Trigonal CdPtAs2 from first principles

This crystal was derived from MgRuAs2 (R3m; itself made from InP by substitution) by replacing Ru by Ir, then replacing Ir by Pt, then replacing Mg by Cd.

Method
VASP relaxed the cell in PBE, with PBE PAW potentials (As, Cd, Pt), a 450 eV cutoff, Gaussian smearing of 0.1 eV. A copy was also relaxed with the machine-learned potential PET-MAD-S 1.6.

Computing times, on virtual CPUs of a shared server
Method | k-points | One run
PBE (VASP) | 11×11×11 | 1.7 min on 1 CPU
r2SCAN (VASP) | 11×11×11 | 4.7 min on 4 CPUs
PET-MAD-S 1.6 | n/a | under 1 s on 1 CPU
One run is the wall time to compute the 4-atom cell from scratch, at fixed geometry with those k-points, plus any analysis of its bands, orbitals and charges, which differs between methods.

A machine-learned potential finds that this structure, once disturbed, distorts and gains at least 119 meV per atom. The density of states is a broadened average over interpolated bands, and can be 20% or more from the value at the Fermi level itself. The Fermi velocity is from interpolated bands, which at times puts it 10 to 20% too low.

Properties
Formation energy (eV/atom): PBE gives 0.040, PET-MAD-S 1.6 gives 0.013
Volume per atom (Å³): PBE gives 25.16, PET-MAD-S 1.6 gives 24.39
Density of states at E_F (states/eV per atom): PBE gives 0.54
Mean Fermi velocity (10⁵ m/s): PBE gives 5.9

It has no band gap in PBE, and the states at the Fermi level are mainly As p and Pt d.

Stability
At 0 K, PET-MAD-S 1.6 finds it unstable against strain. In PBE it is unstable against its elements.

Structure
The crystal is trigonal (R3m). Its primitive cell in extended XYZ format, in Å:
4
Lattice="-4.1898 0 0 2.0949 -3.6285 0 2.0949 1.2095 6.6203" pbc="T T T"
Cd 0 -2.419 6.576
As 0 -2.419 3.869
As -2.095 -1.209 1.037
Pt 2.095 -1.209 3.414